Relaxed structures: Mn2CoGe

In Mn2CoGe, one Mn atom in 16 (next to 4 Ge and 4 Mn) was replaced by Mg or Zn. All runs used one cell of 32 atoms, in which the atoms and the lattice relaxed.

Mg substituting for Mn (next to 4 Ge and 4 Mn) in Mn2CoGe (F-43m), 1 in 16, spin-polarized, relaxed in PBEsol (doubtful):
{"group": "F-43m", "cell": {"a": 11.369}, "sites": [["Co", "4c", 0.25, 0.25, 0.25], ["Co", "4d", 0.25, 0.25, 0.75], ["Co", "24f", 0, 0, 0.2499], ["Ge", "16e", 0.1241, 0.1241, 0.3759], ["Ge", "16e", 0.129, 0.129, 0.871], ["Mg", "4a", 0, 0, 0], ["Mn", "4b", 0, 0, 0.5], ["Mn", "16e", 0.1245, 0.1245, 0.6245], ["Mn", "16e", 0.1289, 0.1289, 0.1289], ["Mn", "24g", 0.0003, 0.25, 0.75]]}

Mg substituting for Mn (next to 4 Ge and 4 Mn) in Mn2CoGe (F-43m), 1 in 16, spin-polarized, relaxed in r2SCAN (doubtful):
{"group": "F-43m", "cell": {"a": 11.899}, "sites": [["Co", "4c", 0.25, 0.25, 0.25], ["Co", "4d", 0.25, 0.25, 0.75], ["Co", "24f", 0, 0, 0.2515], ["Ge", "16e", 0.1242, 0.1242, 0.3758], ["Ge", "16e", 0.1278, 0.1278, 0.8722], ["Mg", "4a", 0, 0, 0], ["Mn", "4b", 0, 0, 0.5], ["Mn", "16e", 0.124, 0.124, 0.124], ["Mn", "16e", 0.1256, 0.1256, 0.6256], ["Mn", "24g", 0.0028, 0.25, 0.25]]}

Zn substituting for Mn (next to 4 Ge and 4 Mn) in Mn2CoGe (F-43m), 1 in 16, spin-polarized, relaxed in PBEsol (doubtful):
{"group": "F-43m", "cell": {"a": 11.341}, "sites": [["Co", "4c", 0.25, 0.25, 0.25], ["Co", "4d", 0.25, 0.25, 0.75], ["Co", "24f", 0, 0, 0.2508], ["Ge", "16e", 0.1248, 0.1248, 0.3752], ["Ge", "16e", 0.1275, 0.1275, 0.8725], ["Mn", "4b", 0, 0, 0.5], ["Mn", "16e", 0.1246, 0.1246, 0.6246], ["Mn", "16e", 0.1269, 0.1269, 0.1269], ["Mn", "24g", 0.0009, 0.25, 0.75], ["Zn", "4a", 0, 0, 0]]}

Zn substituting for Mn (next to 4 Ge and 4 Mn) in Mn2CoGe (F-43m), 1 in 16, spin-polarized, relaxed in r2SCAN (doubtful):
{"group": "F-43m", "cell": {"a": 11.859}, "sites": [["Co", "4c", 0.25, 0.25, 0.25], ["Co", "4d", 0.25, 0.25, 0.75], ["Co", "24f", 0, 0, 0.2529], ["Ge", "16e", 0.1235, 0.1235, 0.3765], ["Ge", "16e", 0.1267, 0.1267, 0.8733], ["Mn", "4b", 0, 0, 0.5], ["Mn", "16e", 0.1196, 0.1196, 0.1196], ["Mn", "16e", 0.1262, 0.1262, 0.6262], ["Mn", "24g", 0.0057, 0.25, 0.25], ["Zn", "4a", 0, 0, 0]]}
